Cubic TiRuIrIn from first principles

The starting structure is a calculated one from the Alexandria database (agm001291272).

How was it computed?
The geometry is from r2SCAN (VASP, 450 eV cutoff) under symmetry constraints. Values from PBEsol (VASP) follow a separate relaxation.

Computing times, on virtual CPUs of a shared Intel Xeon server
Method | k-points | One run
r2SCAN (VASP) | 10×10×10 | not given
PBEsol (VASP) | 10×10×10 | not given
r2SCAN+rVV10 (VASP) | 10×10×10 | not given
mBEEF (VASP) | 10×10×10 | not given
HSE06 (VASP) | 8×8×8 | not given
PBEsol+DMFT (w2dynamics) | 16×16×16 | 11 min on 8 CPUs
One run is the wall time to compute the 4-atom cell from scratch, at fixed geometry with those k-points, plus any analysis of its bands, orbitals and charges, which differs between methods. HSE06 (VASP) takes its exact exchange from every second k-point along each axis. DMFT's k-points and times are for primitive cells, which can have fewer atoms, and one run covers its bands and all the iterations of its loop.

The thermal expansion is from quasi-harmonic theory to first order, for the perfect crystal. Against 74 measured crystals, r2SCAN's mean coefficient was typically 10% off, and one time in ten 30% or more. PBEsol's was no worse, at 9% and 21%. The phonons were computed in supercells, with k-meshes of their own and a smearing of 0.3 eV. The learned potential's expansion is only a rough guide: typically 10% off PBEsol's, and at times a third or more. A metal's electrons add a small part, which the learned potential leaves out. The heat capacity is that of harmonic phonons and any free electrons at the static lattice, with the work of expansion. Against 65 measured crystals, the heat capacity in r2SCAN or PBEsol was typically 1.5% off, and one time in ten 5% or more.

What does the calculation predict?
Method | Formation energy (eV/atom) | Volume per atom (Å³) | Mean linear thermal expansion coefficient at 300 K (10⁻⁶/K) | Heat capacity at constant pressure at 300 K (J/(K·mol of atoms))
r2SCAN | −0.636 | 15.53 | 7.23 | 23.7
PBEsol | −0.516 | 15.24 | 7.44 | 23.8

It has no band gap in r2SCAN, and the states at the Fermi level are mainly Ru d and Ir d. Dynamical mean-field theory (PBEsol+DMFT in w2dynamics; U = 4.7 eV and J = 0.62 eV on Ru d; U = 3.7 eV and J = 0.57 eV on Ti d) describes the paramagnet at 600 K. Such results depend on U and J. The paramagnet is a Fermi liquid. It has a mass enhancement of 1.1 and no large unscreened d moment.

What is known of its stability?
At 0 K, r2SCAN finds no imaginary vibration at the zone centre.

Where are the atoms?
data_TiRuIrIn
_symmetry_space_group_name_H-M 'F-43m'
_symmetry_Int_Tables_number 216
_cell_length_a 6.287
_cell_length_b 6.287
_cell_length_c 6.287
_cell_angle_alpha 90
_cell_angle_beta 90
_cell_angle_gamma 90
loop_
_atom_site_label
_atom_site_fract_x
_atom_site_fract_y
_atom_site_fract_z
Ti1 0 0 0
Ru1 0.25 0.25 0.25
In1 0 0 0.5
Ir1 0.25 0.25 0.75